Relaxed structures: HfSiO4

In HfSiO4, every Hf atom was replaced by Ge, Zr or Sn. Each began in the structure of HfSiO4, and the atoms and the lattice relaxed within its symmetry.

GeSiO4 (I41/amd), unstable to distortion according to a learned potential, relaxed in PBEsol (VASP):
{"group": "I4_1/amd", "origin": 2, "cell": {"a": 5.993, "c": 6.204}, "sites": [["Ge", "4b", 0, 0.25, 0.375], ["O", "16h", 0, 0.0494, 0.6955], ["Si", "4a", 0, 0.25, 0.875]]}

GeSiO4 (I41/amd), unstable to distortion according to a learned potential, relaxed in WC (SIESTA):
{"group": "I4_1/amd", "origin": 2, "cell": {"a": 6.043, "c": 6.213}, "sites": [["Ge", "4b", 0, 0.25, 0.375], ["O", "16h", 0, 0.0527, 0.6921], ["Si", "4a", 0, 0.25, 0.875]]}

SnSiO4 (I41/amd), relaxed in WC (SIESTA):
{"group": "I4_1/amd", "origin": 2, "cell": {"a": 6.536, "c": 6.132}, "sites": [["O", "16h", 0, 0.0649, 0.6926], ["Si", "4a", 0, 0.25, 0.875], ["Sn", "4b", 0, 0.25, 0.375]]}

GeSiO4 (I41/amd), held on the lattice of HfSiO4, relaxed in PBEsol (VASP):
{"group": "I4_1/amd", "origin": 2, "cell": {"a": 6.561, "c": 5.961}, "sites": [["Ge", "4b", 0, 0.25, 0.375], ["O", "16h", 0, 0.0632, 0.6856], ["Si", "4a", 0, 0.25, 0.875]]}

GeSiO4 (I41/amd), held on the lattice of HfSiO4, relaxed in WC (SIESTA):
{"group": "I4_1/amd", "origin": 2, "cell": {"a": 6.56, "c": 5.974}, "sites": [["Ge", "4b", 0, 0.25, 0.375], ["O", "16h", 0, 0.063, 0.6854], ["Si", "4a", 0, 0.25, 0.875]]}
